Crystal record: HfTi3AlN3 (P-6m2)

The starting structure is that of Ti4AlN3 (P6_3/mmc), with 1/4 of the Ti replaced by Hf in one ordered arrangement.

Method
VASP relaxed the cell in PBEsol, with PBE PAW potentials (N, Al, Ti_sv, Hf_pv), a 520 eV cutoff, Gaussian smearing of 0.1 eV. A copy was also relaxed with the machine-learned potential PET-OMat-S.

Computing times, on virtual CPUs of a shared server
Method | k-points | One run
PBEsol (VASP) | 13×13×2 | 3.6 min on 6 CPUs
rSCAN (VASP) | 13×13×2 | 33 min on 8 CPUs
PET-OMat-S | n/a | under 1 s on 1 CPU
One run is the wall time to compute the 16-atom cell from scratch, at fixed geometry with those k-points, plus any analysis of its bands, orbitals and charges, which differs between methods.

The density of states is a broadened average over interpolated bands, and can be 20% or more from the value at the Fermi level itself.

Properties
Property | Method and value
Formation energy (eV/atom) | PBEsol gives −1.636, PET-OMat-S gives −1.489
Volume per atom (Å³) | PBEsol gives 11.69, PET-OMat-S gives 12.08
Bulk modulus (GPa) | PET-OMat-S gives 185
Density of states within 0.4 eV of E_F (states/eV per atom) | PBEsol gives 0.28

It has no band gap in PBEsol, and the states at the Fermi level are mainly Ti d.

Stability
At 0 K, PET-OMat-S finds no imaginary vibration in a supercell of 64 atoms.

Structure
The crystal is hexagonal, P-6m2 (No. 187), with a = 3.029 Å, c = 23.538 Å. Its sites are N 2i (2/3, 1/3, 0.1410), 2h (1/3, 2/3, 0.3582), 2g (0, 0, 0.2446); Al 1f (2/3, 1/3, 1/2), 1c (1/3, 2/3, 0); Ti 2h (1/3, 2/3, 0.1913), 2g (0, 0, 0.4063), 2g (0, 0, 0.0943); Hf 2i (2/3, 1/3, 0.3022).